Relaxed structures: Pt3S2Se2Te2

In Pt3S2Se2Te2, every Pt atom was replaced by Ti, Zr or Sn. Each began in the structure of Pt3S2Se2Te2, and the atoms and the lattice relaxed within its symmetry.

Pt3S2Se2Te2 (P3m1), relaxed in LDA (VASP) (doubtful: it relaxed to a cell whose proportions differ from the given one's by over 8%):
{"group": "P3m1", "cell": {"a": 3.795, "c": 14.26}, "sites": [["Pt", "1b", "1/3", "2/3", 0.3436], ["Pt", "1b", "1/3", "2/3", 0.6595], ["Pt", "1b", "1/3", "2/3", 0.9911], ["S", "1a", 0, 0, 0.5796], ["S", "1a", 0, 0, 0.9133], ["Se", "1c", "2/3", "1/3", 0.0773], ["Se", "1c", "2/3", "1/3", 0.4335], ["Te", "1a", 0, 0, 0.2442], ["Te", "1c", "2/3", "1/3", 0.758]]}

Pt3S2Se2Te2 (P3m1), relaxed in BEEF-vdW (VASP):
{"group": "P3m1", "cell": {"a": 3.828, "c": 16.399}, "sites": [["Pt", "1b", "1/3", "2/3", 0.3515], ["Pt", "1b", "1/3", "2/3", 0.6559], ["Pt", "1b", "1/3", "2/3", 0.9877], ["S", "1a", 0, 0, 0.583], ["S", "1a", 0, 0, 0.9173], ["Se", "1c", "2/3", "1/3", 0.066], ["Se", "1c", "2/3", "1/3", 0.4328], ["Te", "1a", 0, 0, 0.2608], ["Te", "1c", "2/3", "1/3", 0.745]]}

Pt3S2Se2Te2 (P3m1), relaxed in HSE06+D3(BJ) (our DFT code) (doubtful: it relaxed to a cell whose proportions differ from the given one's by over 8%):
{"group": "P3m1", "cell": {"a": 3.768, "c": 14.171}, "sites": [["Pt", "1b", "1/3", "2/3", 0.3428], ["Pt", "1b", "1/3", "2/3", 0.6597], ["Pt", "1b", "1/3", "2/3", 0.9919], ["S", "1a", 0, 0, 0.5789], ["S", "1a", 0, 0, 0.9134], ["Se", "1c", "2/3", "1/3", 0.0784], ["Se", "1c", "2/3", "1/3", 0.4332], ["Te", "1a", 0, 0, 0.2435], ["Te", "1c", "2/3", "1/3", 0.7582]]}

Pt3S2Se2Te2 (P3m1), relaxed in rev-vdW-DF2 (CP2K):
{"group": "P3m1", "cell": {"a": 3.834, "c": 15.418}, "sites": [["Pt", "1b", "1/3", "2/3", 0.3481], ["Pt", "1b", "1/3", "2/3", 0.657], ["Pt", "1b", "1/3", "2/3", 0.9892], ["S", "1a", 0, 0, 0.5809], ["S", "1a", 0, 0, 0.9149], ["Se", "1c", "2/3", "1/3", 0.0721], ["Se", "1c", "2/3", "1/3", 0.4337], ["Te", "1a", 0, 0, 0.2509], ["Te", "1c", "2/3", "1/3", 0.7531]]}

Ti3S2Se2Te2 (P3m1), relaxed in rVV10 (our DFT code):
{"group": "P3m1", "cell": {"a": 3.603, "c": 18.747}, "sites": [["S", "1a", 0, 0, 0.5852], ["S", "1a", 0, 0, 0.9208], ["Se", "1c", "2/3", "1/3", 0.0756], ["Se", "1c", "2/3", "1/3", 0.427], ["Te", "1a", 0, 0, 0.2477], ["Te", "1c", "2/3", "1/3", 0.7532], ["Ti", "1b", "1/3", "2/3", 0.3487], ["Ti", "1b", "1/3", "2/3", 0.6509], ["Ti", "1b", "1/3", "2/3", 0.9908]]}

Ti3S2Se2Te2 (P3m1), relaxed in LDA (VASP):
{"group": "P3m1", "cell": {"a": 3.465, "c": 18.021}, "sites": [["S", "1a", 0, 0, 0.5818], ["S", "1a", 0, 0, 0.9179], ["Se", "1c", "2/3", "1/3", 0.0789], ["Se", "1c", "2/3", "1/3", 0.4294], ["Te", "1a", 0, 0, 0.2442], ["Te", "1c", "2/3", "1/3", 0.7566], ["Ti", "1b", "1/3", "2/3", 0.3478], ["Ti", "1b", "1/3", "2/3", 0.6517], ["Ti", "1b", "1/3", "2/3", 0.9916]]}

Ti3S2Se2Te2 (P3m1), relaxed in BEEF-vdW (VASP):
{"group": "P3m1", "cell": {"a": 3.591, "c": 19.83}, "sites": [["S", "1a", 0, 0, 0.5911], ["S", "1a", 0, 0, 0.9256], ["Se", "1c", "2/3", "1/3", 0.0711], ["Se", "1c", "2/3", "1/3", 0.4207], ["Te", "1a", 0, 0, 0.2518], ["Te", "1c", "2/3", "1/3", 0.749], ["Ti", "1b", "1/3", "2/3", 0.3469], ["Ti", "1b", "1/3", "2/3", 0.6527], ["Ti", "1b", "1/3", "2/3", 0.9912]]}

Ti3S2Se2Te2 (P3m1), relaxed in HSE06+D3(BJ) (our DFT code):
{"group": "P3m1", "cell": {"a": 3.491, "c": 17.834}, "sites": [["S", "1a", 0, 0, 0.5823], ["S", "1a", 0, 0, 0.9182], ["Se", "1c", "2/3", "1/3", 0.0791], ["Se", "1c", "2/3", "1/3", 0.4289], ["Te", "1a", 0, 0, 0.2438], ["Te", "1c", "2/3", "1/3", 0.7562], ["Ti", "1b", "1/3", "2/3", 0.3469], ["Ti", "1b", "1/3", "2/3", 0.6523], ["Ti", "1b", "1/3", "2/3", 0.9923]]}

Ti3S2Se2Te2 (P3m1), relaxed in rev-vdW-DF2 (CP2K):
{"group": "P3m1", "cell": {"a": 3.573, "c": 18.675}, "sites": [["S", "1a", 0, 0, 0.5851], ["S", "1a", 0, 0, 0.9197], ["Se", "1c", "2/3", "1/3", 0.0749], ["Se", "1c", "2/3", "1/3", 0.4278], ["Te", "1a", 0, 0, 0.2488], ["Te", "1c", "2/3", "1/3", 0.753], ["Ti", "1b", "1/3", "2/3", 0.3491], ["Ti", "1b", "1/3", "2/3", 0.6514], ["Ti", "1b", "1/3", "2/3", 0.9903]]}

Zr3S2Se2Te2 (P3m1), relaxed in BEEF-vdW (VASP):
{"group": "P3m1", "cell": {"a": 3.828, "c": 20.248}, "sites": [["S", "1a", 0, 0, 0.5891], ["S", "1a", 0, 0, 0.9274], ["Se", "1c", "2/3", "1/3", 0.0743], ["Se", "1c", "2/3", "1/3", 0.4195], ["Te", "1a", 0, 0, 0.249], ["Te", "1c", "2/3", "1/3", 0.7491], ["Zr", "1b", "1/3", "2/3", 0.344], ["Zr", "1b", "1/3", "2/3", 0.6531], ["Zr", "1b", "1/3", "2/3", 0.9945]]}

Zr3S2Se2Te2 (P3m1), relaxed in HSE06+D3(BJ) (our DFT code):
{"group": "P3m1", "cell": {"a": 3.737, "c": 18.135}, "sites": [["S", "1a", 0, 0, 0.5813], ["S", "1a", 0, 0, 0.9181], ["Se", "1c", "2/3", "1/3", 0.0816], ["Se", "1c", "2/3", "1/3", 0.4284], ["Te", "1a", 0, 0, 0.2402], ["Te", "1c", "2/3", "1/3", 0.7588], ["Zr", "1b", "1/3", "2/3", 0.3442], ["Zr", "1b", "1/3", "2/3", 0.6538], ["Zr", "1b", "1/3", "2/3", 0.9937]]}

Zr3S2Se2Te2 (P3m1), relaxed in rev-vdW-DF2 (CP2K):
{"group": "P3m1", "cell": {"a": 3.797, "c": 18.927}, "sites": [["S", "1a", 0, 0, 0.5836], ["S", "1a", 0, 0, 0.9188], ["Se", "1c", "2/3", "1/3", 0.078], ["Se", "1c", "2/3", "1/3", 0.4279], ["Te", "1a", 0, 0, 0.2441], ["Te", "1c", "2/3", "1/3", 0.7561], ["Zr", "1b", "1/3", "2/3", 0.3462], ["Zr", "1b", "1/3", "2/3", 0.6533], ["Zr", "1b", "1/3", "2/3", 0.9921]]}

Sn3S2Se2Te2 (P3m1), relaxed in LDA (VASP):
{"group": "P3m1", "cell": {"a": 3.805, "c": 18.092}, "sites": [["S", "1a", 0, 0, 0.5736], ["S", "1a", 0, 0, 0.9147], ["Se", "1c", "2/3", "1/3", 0.0819], ["Se", "1c", "2/3", "1/3", 0.4352], ["Sn", "1b", "1/3", "2/3", 0.3477], ["Sn", "1b", "1/3", "2/3", 0.6531], ["Sn", "1b", "1/3", "2/3", 0.9942], ["Te", "1a", 0, 0, 0.2415], ["Te", "1c", "2/3", "1/3", 0.758]]}

Sn3S2Se2Te2 (P3m1), relaxed in BEEF-vdW (VASP):
{"group": "P3m1", "cell": {"a": 3.916, "c": 20.402}, "sites": [["S", "1a", 0, 0, 0.5864], ["S", "1a", 0, 0, 0.925], ["Se", "1c", "2/3", "1/3", 0.0734], ["Se", "1c", "2/3", "1/3", 0.4211], ["Sn", "1b", "1/3", "2/3", 0.3429], ["Sn", "1b", "1/3", "2/3", 0.6567], ["Sn", "1b", "1/3", "2/3", 0.9954], ["Te", "1a", 0, 0, 0.2489], ["Te", "1c", "2/3", "1/3", 0.7501]]}

Sn3S2Se2Te2 (P3m1), relaxed in HSE06+D3(BJ) (our DFT code):
{"group": "P3m1", "cell": {"a": 3.817, "c": 18.062}, "sites": [["S", "1a", 0, 0, 0.5785], ["S", "1a", 0, 0, 0.9167], ["Se", "1c", "2/3", "1/3", 0.0796], ["Se", "1c", "2/3", "1/3", 0.4306], ["Sn", "1b", "1/3", "2/3", 0.3447], ["Sn", "1b", "1/3", "2/3", 0.6563], ["Sn", "1b", "1/3", "2/3", 0.994], ["Te", "1a", 0, 0, 0.2437], ["Te", "1c", "2/3", "1/3", 0.7559]]}

Sn3S2Se2Te2 (P3m1), relaxed in rev-vdW-DF2 (CP2K):
{"group": "P3m1", "cell": {"a": 3.964, "c": 18.247}, "sites": [["S", "1a", 0, 0, 0.5744], ["S", "1a", 0, 0, 0.9119], ["Se", "1c", "2/3", "1/3", 0.08], ["Se", "1c", "2/3", "1/3", 0.4365], ["Sn", "1b", "1/3", "2/3", 0.3489], ["Sn", "1b", "1/3", "2/3", 0.6547], ["Sn", "1b", "1/3", "2/3", 0.9922], ["Te", "1a", 0, 0, 0.2443], ["Te", "1c", "2/3", "1/3", 0.7571]]}

Sn3S2Se2Te2 (P3m1), held on the lattice of Pt3S2Se2Te2, relaxed in r2SCAN+D3(BJ) (our DFT code):
{"group": "P3m1", "cell": {"a": 3.783, "c": 15.416}, "sites": [["S", "1a", 0, 0, 0.5666], ["S", "1a", 0, 0, 0.904], ["Se", "1c", "2/3", "1/3", 0.0899], ["Se", "1c", "2/3", "1/3", 0.4447], ["Sn", "1b", "1/3", "2/3", 0.3475], ["Sn", "1b", "1/3", "2/3", 0.6546], ["Sn", "1b", "1/3", "2/3", 0.992], ["Te", "1a", 0, 0, 0.2335], ["Te", "1c", "2/3", "1/3", 0.7672]]}

Sn3S2Se2Te2 (P3m1), held on the lattice of Pt3S2Se2Te2, relaxed in rVV10 (our DFT code):
{"group": "P3m1", "cell": {"a": 3.872, "c": 15.412}, "sites": [["S", "1a", 0, 0, 0.5641], ["S", "1a", 0, 0, 0.9005], ["Se", "1c", "2/3", "1/3", 0.0937], ["Se", "1c", "2/3", "1/3", 0.4472], ["Sn", "1b", "1/3", "2/3", 0.3476], ["Sn", "1b", "1/3", "2/3", 0.6547], ["Sn", "1b", "1/3", "2/3", 0.9918], ["Te", "1a", 0, 0, 0.2306], ["Te", "1c", "2/3", "1/3", 0.7696]]}

Sn3S2Se2Te2 (P3m1), held on the lattice of Pt3S2Se2Te2, relaxed in LDA (VASP) (doubtful: it relaxed to a cell whose proportions differ from the given one's by over 8%):
{"group": "P3m1", "cell": {"a": 3.795, "c": 14.257}, "sites": [["S", "1a", 0, 0, 0.5602], ["S", "1a", 0, 0, 0.8961], ["Se", "1c", "2/3", "1/3", 0.095], ["Se", "1c", "2/3", "1/3", 0.4534], ["Sn", "1b", "1/3", "2/3", 0.3501], ["Sn", "1b", "1/3", "2/3", 0.6532], ["Sn", "1b", "1/3", "2/3", 0.99], ["Te", "1a", 0, 0, 0.2295], ["Te", "1c", "2/3", "1/3", 0.7725]]}

Sn3S2Se2Te2 (P3m1), held on the lattice of Pt3S2Se2Te2, relaxed in BEEF-vdW (VASP):
{"group": "P3m1", "cell": {"a": 3.828, "c": 16.409}, "sites": [["S", "1a", 0, 0, 0.5692], ["S", "1a", 0, 0, 0.9062], ["Se", "1c", "2/3", "1/3", 0.0882], ["Se", "1c", "2/3", "1/3", 0.442], ["Sn", "1b", "1/3", "2/3", 0.3472], ["Sn", "1b", "1/3", "2/3", 0.6551], ["Sn", "1b", "1/3", "2/3", 0.9923], ["Te", "1a", 0, 0, 0.2341], ["Te", "1c", "2/3", "1/3", 0.7657]]}

Sn3S2Se2Te2 (P3m1), held on the lattice of Pt3S2Se2Te2, relaxed in HSE06+D3(BJ) (our DFT code) (doubtful: it relaxed to a cell whose proportions differ from the given one's by over 8%):
{"group": "P3m1", "cell": {"a": 3.768, "c": 14.166}, "sites": [["S", "1a", 0, 0, 0.5622], ["S", "1a", 0, 0, 0.8989], ["Se", "1c", "2/3", "1/3", 0.0922], ["Se", "1c", "2/3", "1/3", 0.4515], ["Sn", "1b", "1/3", "2/3", 0.3502], ["Sn", "1b", "1/3", "2/3", 0.653], ["Sn", "1b", "1/3", "2/3", 0.99], ["Te", "1a", 0, 0, 0.2313], ["Te", "1c", "2/3", "1/3", 0.7706]]}

Sn3S2Se2Te2 (P3m1), held on the lattice of Pt3S2Se2Te2, relaxed in rev-vdW-DF2 (CP2K):
{"group": "P3m1", "cell": {"a": 3.834, "c": 15.417}, "sites": [["S", "1a", 0, 0, 0.5621], ["S", "1a", 0, 0, 0.8993], ["Se", "1c", "2/3", "1/3", 0.0947], ["Se", "1c", "2/3", "1/3", 0.4486], ["Sn", "1b", "1/3", "2/3", 0.348], ["Sn", "1b", "1/3", "2/3", 0.6546], ["Sn", "1b", "1/3", "2/3", 0.9923], ["Te", "1a", 0, 0, 0.2314], ["Te", "1c", "2/3", "1/3", 0.7689]]}
